Relaxed structures: CsK3Cl4

One point defect at a time was put into CsK3Cl4: Cl vacancy (next to 6 K); K vacancy. The perfect cell has 32 atoms. Its lattice was held, and the atoms relaxed.

A neutral K vacancy in CsK3Cl4 (Pm-3m), 32-atom cell, spin-polarized, relaxed in PBE (Quantum ESPRESSO):
{"group": "I4/mmm", "cell": {"a": 13.19, "c": 13.19}, "sites": [["Cl", "4d", 0, 0.5, 0.25], ["Cl", "4e", 0, 0, 0.2342], ["Cl", "8f", 0.25, 0.25, 0.25], ["Cl", "8i", 0, 0.2497, 0], ["Cl", "8j", 0, 0.2671, 0.5], ["Cs", "8h", 0.2472, 0.2472, 0.5], ["K", "2a", 0, 0, 0], ["K", "4c", 0, 0.5, 0], ["K", "16n", 0, 0.2469, 0.2532]]}
